Relaxed structures: FeB4

In FeB4, a fraction x of the Fe atoms was replaced by Cr. Every composition used one cell of 10 atoms with 2 of these sites, and the atoms and the lattice relaxed.

FeB4 (Pnnm), relaxed in SOGGA (VASP):
{"group": "Pnnm", "cell": {"a": 4.444, "b": 5.271, "c": 2.985}, "sites": [["B", "4g", 0.1615, 0.3739, 0], ["B", "4g", 0.2483, 0.1879, 0.5], ["Fe", "2a", 0, 0, 0]]}

CrFeB8 (P2/m), relaxed in r2SCAN (VASP):
{"group": "P2/m", "cell": {"a": 4.611, "b": 2.939, "c": 5.343, "beta": 90.25}, "sites": [["B", "2m", 0.1672, 0, 0.63], ["B", "2m", 0.2373, 0, 0.3192], ["B", "2n", 0.2672, 0.5, 0.8132], ["B", "2n", 0.3367, 0.5, 0.1316], ["Cr", "1a", 0, 0, 0], ["Fe", "1h", 0.5, 0.5, 0.5]]}

CrFeB8 (P2/m), relaxed in SOGGA (VASP):
{"group": "P2/m", "cell": {"a": 4.559, "b": 2.913, "c": 5.349, "beta": 90.31}, "sites": [["B", "2m", 0.1647, 0, 0.6292], ["B", "2m", 0.2404, 0, 0.318], ["B", "2n", 0.2643, 0.5, 0.8125], ["B", "2n", 0.3381, 0.5, 0.1295], ["Cr", "1a", 0, 0, 0], ["Fe", "1h", 0.5, 0.5, 0.5]]}

CrB4 (Pnnm), relaxed in SOGGA (VASP):
{"group": "Pnnm", "cell": {"a": 4.669, "b": 5.451, "c": 2.817}, "sites": [["B", "4g", 0.162, 0.3694, 0], ["B", "4g", 0.2268, 0.681, 0], ["Cr", "2a", 0, 0, 0]]}
